Relaxed structures: GeSi7C8

Biaxial strain was applied to GeSi7C8 in the (0001) plane. Positive strain is tensile. Indices refer to the conventional cell of the ordered crystal (R3m). The atoms and the rest of the lattice relaxed, so that the only stress is the imposed one.

GeSi7C8 (R3m), relaxed in r2SCAN+rVV10:
{"group": "R3m", "cell": {"a": 3.094, "c": 60.758}, "sites": [["C", "3a", 0, 0, 0.093], ["C", "3a", 0, 0, 0.261], ["C", "3a", 0, 0, 0.3437], ["C", "3a", 0, 0, 0.4675], ["C", "3a", 0, 0, 0.553], ["C", "3a", 0, 0, 0.7184], ["C", "3a", 0, 0, 0.8451], ["C", "3a", 0, 0, 0.9689], ["Ge", "3a", 0, 0, 0.5001], ["Si", "3a", 0, 0, 0], ["Si", "3a", 0, 0, 0.1241], ["Si", "3a", 0, 0, 0.292], ["Si", "3a", 0, 0, 0.3748], ["Si", "3a", 0, 0, 0.584], ["Si", "3a", 0, 0, 0.7494], ["Si", "3a", 0, 0, 0.876]]}

GeSi7C8 (R3m), -0.8% biaxial strain in the (0001) plane, relaxed in r2SCAN:
{"group": "R3m", "cell": {"a": 3.072, "c": 60.91}, "sites": [["C", "3a", 0, 0, 0.0311], ["C", "3a", 0, 0, 0.1548], ["C", "3a", 0, 0, 0.2816], ["C", "3a", 0, 0, 0.447], ["C", "3a", 0, 0, 0.5325], ["C", "3a", 0, 0, 0.6562], ["C", "3a", 0, 0, 0.739], ["C", "3a", 0, 0, 0.907], ["Ge", "3a", 0, 0, 0.4999], ["Si", "3a", 0, 0, 0.124], ["Si", "3a", 0, 0, 0.2506], ["Si", "3a", 0, 0, 0.416], ["Si", "3a", 0, 0, 0.6253], ["Si", "3a", 0, 0, 0.708], ["Si", "3a", 0, 0, 0.876], ["Si", "3a", 0, 0, 0]]}

GeSi7C8 (R3m), -0.8% biaxial strain in the (0001) plane, relaxed in PBE:
{"group": "R3m", "cell": {"a": 3.09, "c": 61.265}, "sites": [["C", "3a", 0, 0, 0.093], ["C", "3a", 0, 0, 0.261], ["C", "3a", 0, 0, 0.3437], ["C", "3a", 0, 0, 0.4674], ["C", "3a", 0, 0, 0.5531], ["C", "3a", 0, 0, 0.7183], ["C", "3a", 0, 0, 0.8453], ["C", "3a", 0, 0, 0.969], ["Ge", "3a", 0, 0, 0.5001], ["Si", "3a", 0, 0, 0], ["Si", "3a", 0, 0, 0.124], ["Si", "3a", 0, 0, 0.292], ["Si", "3a", 0, 0, 0.3747], ["Si", "3a", 0, 0, 0.584], ["Si", "3a", 0, 0, 0.7493], ["Si", "3a", 0, 0, 0.8761]]}

GeSi7C8 (R3m), -0.8% biaxial strain in the (0001) plane, relaxed in r2SCAN+rVV10:
{"group": "R3m", "cell": {"a": 3.069, "c": 60.851}, "sites": [["C", "3a", 0, 0, 0.0311], ["C", "3a", 0, 0, 0.1548], ["C", "3a", 0, 0, 0.2816], ["C", "3a", 0, 0, 0.447], ["C", "3a", 0, 0, 0.5325], ["C", "3a", 0, 0, 0.6562], ["C", "3a", 0, 0, 0.739], ["C", "3a", 0, 0, 0.907], ["Ge", "3a", 0, 0, 0.4999], ["Si", "3a", 0, 0, 0.124], ["Si", "3a", 0, 0, 0.2506], ["Si", "3a", 0, 0, 0.416], ["Si", "3a", 0, 0, 0.6253], ["Si", "3a", 0, 0, 0.708], ["Si", "3a", 0, 0, 0.876], ["Si", "3a", 0, 0, 0]]}

GeSi7C8 (R3m), +0.8% biaxial strain in the (0001) plane, relaxed in r2SCAN:
{"group": "R3m", "cell": {"a": 3.122, "c": 60.731}, "sites": [["C", "3a", 0, 0, 0.093], ["C", "3a", 0, 0, 0.2609], ["C", "3a", 0, 0, 0.3437], ["C", "3a", 0, 0, 0.4674], ["C", "3a", 0, 0, 0.553], ["C", "3a", 0, 0, 0.7183], ["C", "3a", 0, 0, 0.845], ["C", "3a", 0, 0, 0.9689], ["Ge", "3a", 0, 0, 0.5002], ["Si", "3a", 0, 0, 0.0001], ["Si", "3a", 0, 0, 0.1241], ["Si", "3a", 0, 0, 0.292], ["Si", "3a", 0, 0, 0.3748], ["Si", "3a", 0, 0, 0.5841], ["Si", "3a", 0, 0, 0.7494], ["Si", "3a", 0, 0, 0.8761]]}

GeSi7C8 (R3m), +0.8% biaxial strain in the (0001) plane, relaxed in PBE:
{"group": "R3m", "cell": {"a": 3.14, "c": 61.072}, "sites": [["C", "3a", 0, 0, 0.0929], ["C", "3a", 0, 0, 0.261], ["C", "3a", 0, 0, 0.3437], ["C", "3a", 0, 0, 0.4674], ["C", "3a", 0, 0, 0.553], ["C", "3a", 0, 0, 0.7183], ["C", "3a", 0, 0, 0.8451], ["C", "3a", 0, 0, 0.9689], ["Ge", "3a", 0, 0, 0.5002], ["Si", "3a", 0, 0, 0.0001], ["Si", "3a", 0, 0, 0.124], ["Si", "3a", 0, 0, 0.2921], ["Si", "3a", 0, 0, 0.3748], ["Si", "3a", 0, 0, 0.5841], ["Si", "3a", 0, 0, 0.7494], ["Si", "3a", 0, 0, 0.8761]]}

GeSi7C8 (R3m), +0.8% biaxial strain in the (0001) plane, relaxed in r2SCAN+rVV10:
{"group": "R3m", "cell": {"a": 3.119, "c": 60.668}, "sites": [["C", "3a", 0, 0, 0.093], ["C", "3a", 0, 0, 0.2609], ["C", "3a", 0, 0, 0.3437], ["C", "3a", 0, 0, 0.4675], ["C", "3a", 0, 0, 0.5529], ["C", "3a", 0, 0, 0.7183], ["C", "3a", 0, 0, 0.845], ["C", "3a", 0, 0, 0.9689], ["Ge", "3a", 0, 0, 0.5002], ["Si", "3a", 0, 0, 0.0001], ["Si", "3a", 0, 0, 0.1241], ["Si", "3a", 0, 0, 0.292], ["Si", "3a", 0, 0, 0.3748], ["Si", "3a", 0, 0, 0.5841], ["Si", "3a", 0, 0, 0.7494], ["Si", "3a", 0, 0, 0.8761]]}

GeSi7C8 (R3m), +1.6% biaxial strain in the (0001) plane, relaxed in r2SCAN:
{"group": "R3m", "cell": {"a": 3.147, "c": 60.647}, "sites": [["C", "3a", 0, 0, 0.0312], ["C", "3a", 0, 0, 0.155], ["C", "3a", 0, 0, 0.2817], ["C", "3a", 0, 0, 0.4471], ["C", "3a", 0, 0, 0.5326], ["C", "3a", 0, 0, 0.6563], ["C", "3a", 0, 0, 0.7391], ["C", "3a", 0, 0, 0.907], ["Ge", "3a", 0, 0, 0.4998], ["Si", "3a", 0, 0, 0.1239], ["Si", "3a", 0, 0, 0.2505], ["Si", "3a", 0, 0, 0.4159], ["Si", "3a", 0, 0, 0.6252], ["Si", "3a", 0, 0, 0.7079], ["Si", "3a", 0, 0, 0.8759], ["Si", "3a", 0, 0, 0.9999]]}

GeSi7C8 (R3m), +1.6% biaxial strain in the (0001) plane, relaxed in PBE:
{"group": "R3m", "cell": {"a": 3.165, "c": 60.981}, "sites": [["C", "3a", 0, 0, 0.0312], ["C", "3a", 0, 0, 0.1549], ["C", "3a", 0, 0, 0.2817], ["C", "3a", 0, 0, 0.447], ["C", "3a", 0, 0, 0.5327], ["C", "3a", 0, 0, 0.6564], ["C", "3a", 0, 0, 0.7391], ["C", "3a", 0, 0, 0.9071], ["Ge", "3a", 0, 0, 0.4998], ["Si", "3a", 0, 0, 0.1238], ["Si", "3a", 0, 0, 0.2506], ["Si", "3a", 0, 0, 0.4159], ["Si", "3a", 0, 0, 0.6252], ["Si", "3a", 0, 0, 0.7079], ["Si", "3a", 0, 0, 0.8759], ["Si", "3a", 0, 0, 0.9999]]}

GeSi7C8 (R3m), +1.6% biaxial strain in the (0001) plane, relaxed in r2SCAN+rVV10:
{"group": "R3m", "cell": {"a": 3.143, "c": 60.581}, "sites": [["C", "3a", 0, 0, 0.093], ["C", "3a", 0, 0, 0.2609], ["C", "3a", 0, 0, 0.3437], ["C", "3a", 0, 0, 0.4674], ["C", "3a", 0, 0, 0.5529], ["C", "3a", 0, 0, 0.7183], ["C", "3a", 0, 0, 0.845], ["C", "3a", 0, 0, 0.9688], ["Ge", "3a", 0, 0, 0.5002], ["Si", "3a", 0, 0, 0.0001], ["Si", "3a", 0, 0, 0.1242], ["Si", "3a", 0, 0, 0.2921], ["Si", "3a", 0, 0, 0.3748], ["Si", "3a", 0, 0, 0.5841], ["Si", "3a", 0, 0, 0.7495], ["Si", "3a", 0, 0, 0.8761]]}

GeSi7C8 (R3m), +1.6% biaxial strain in the (0001) plane, other dimensions held, relaxed in r2SCAN:
{"group": "R3m", "cell": {"a": 3.147, "c": 60.82}, "sites": [["C", "3a", 0, 0, 0.0312], ["C", "3a", 0, 0, 0.155], ["C", "3a", 0, 0, 0.2817], ["C", "3a", 0, 0, 0.4471], ["C", "3a", 0, 0, 0.5326], ["C", "3a", 0, 0, 0.6563], ["C", "3a", 0, 0, 0.7391], ["C", "3a", 0, 0, 0.907], ["Ge", "3a", 0, 0, 0.4998], ["Si", "3a", 0, 0, 0.1239], ["Si", "3a", 0, 0, 0.2505], ["Si", "3a", 0, 0, 0.4159], ["Si", "3a", 0, 0, 0.6252], ["Si", "3a", 0, 0, 0.7079], ["Si", "3a", 0, 0, 0.8759], ["Si", "3a", 0, 0, 0.9999]]}

GeSi7C8 (R3m), +1.6% biaxial strain in the (0001) plane, other dimensions held, relaxed in PBE:
{"group": "R3m", "cell": {"a": 3.165, "c": 61.167}, "sites": [["C", "3a", 0, 0, 0.0311], ["C", "3a", 0, 0, 0.1549], ["C", "3a", 0, 0, 0.2817], ["C", "3a", 0, 0, 0.447], ["C", "3a", 0, 0, 0.5327], ["C", "3a", 0, 0, 0.6563], ["C", "3a", 0, 0, 0.7391], ["C", "3a", 0, 0, 0.9071], ["Ge", "3a", 0, 0, 0.4998], ["Si", "3a", 0, 0, 0.1239], ["Si", "3a", 0, 0, 0.2506], ["Si", "3a", 0, 0, 0.4159], ["Si", "3a", 0, 0, 0.6252], ["Si", "3a", 0, 0, 0.7079], ["Si", "3a", 0, 0, 0.8759], ["Si", "3a", 0, 0, 0.9999]]}

GeSi7C8 (R3m), +1.6% biaxial strain in the (0001) plane, other dimensions held, relaxed in r2SCAN+rVV10:
{"group": "R3m", "cell": {"a": 3.143, "c": 60.758}, "sites": [["C", "3a", 0, 0, 0.093], ["C", "3a", 0, 0, 0.2609], ["C", "3a", 0, 0, 0.3437], ["C", "3a", 0, 0, 0.4674], ["C", "3a", 0, 0, 0.5529], ["C", "3a", 0, 0, 0.7183], ["C", "3a", 0, 0, 0.845], ["C", "3a", 0, 0, 0.9688], ["Ge", "3a", 0, 0, 0.5002], ["Si", "3a", 0, 0, 0.0001], ["Si", "3a", 0, 0, 0.1241], ["Si", "3a", 0, 0, 0.2921], ["Si", "3a", 0, 0, 0.3748], ["Si", "3a", 0, 0, 0.5841], ["Si", "3a", 0, 0, 0.7495], ["Si", "3a", 0, 0, 0.8761]]}
